Crystal record: Li4Zn3CdP4 (P-43m)

This crystal was derived from LiZnP (F-43m) by replacing 25% of the Zn by Cd in an ordered pattern.

How was it computed?
PBE: plane-wave DFT (VASP), gave the structure
HSE06@PBE: hybrid DFT (GPAW), at the PBE geometry
PET-OMAD-S+D3(BJ): machine-learned potential, relaxed for itself

Computing times, on virtual CPUs of a shared server
Method | k-points | One run
PBE (VASP) | 4×4×4 | not given
HSE06@PBE (GPAW) | 2×2×2 | 2.5 min on 2 CPUs
PET-OMAD-S+D3(BJ) | n/a | 1.3 s on 1 CPU
One run is the wall time to compute the 12-atom cell from scratch, at fixed geometry with those k-points, plus any analysis of its bands, orbitals and charges, which differs between methods.

The formation energy's elemental references include orthorhombic P.

Where are the atoms?
data_Li4Zn3CdP4
_symmetry_space_group_name_H-M 'P-43m'
_symmetry_Int_Tables_number 215
_cell_length_a 5.848
_cell_length_b 5.848
_cell_length_c 5.848
_cell_angle_alpha 90
_cell_angle_beta 90
_cell_angle_gamma 90
loop_
_atom_site_label
_atom_site_fract_x
_atom_site_fract_y
_atom_site_fract_z
Li1 0.5 0.5 0.5
Li2 0 0 0.5
P1 0.2585 0.2585 0.7415
Cd1 0 0 0
Zn1 0 0.5 0.5

What is known of its stability?
At 0 K, PBE finds no imaginary vibration at the zone centre. Its PBE energy of mixing from LiZnP and LiCdP in the F-43m structure is +9 meV/atom.

What does the calculation predict?
Band gap (eV): PBE gives 1.23, HSE06@PBE gives 2.04
Formation energy (eV/atom): PBE gives −0.535, PET-OMAD-S+D3(BJ) gives −0.537
Volume per atom (Å³): PBE gives 16.66, PET-OMAD-S+D3(BJ) gives 15.26
Bulk modulus (GPa): PBE gives 61, PET-OMAD-S+D3(BJ) gives 75
Harmonic-mean electron mass (m_e): PBE gives 0.139
Harmonic-mean hole mass (m_e): PBE gives 0.22
Shear modulus (GPa): PBE gives 46, PET-OMAD-S+D3(BJ) gives 52

In PBE the gap is direct in this ordered cell; the valence edge is mainly P p; the conduction edge is mainly P s and Zn s.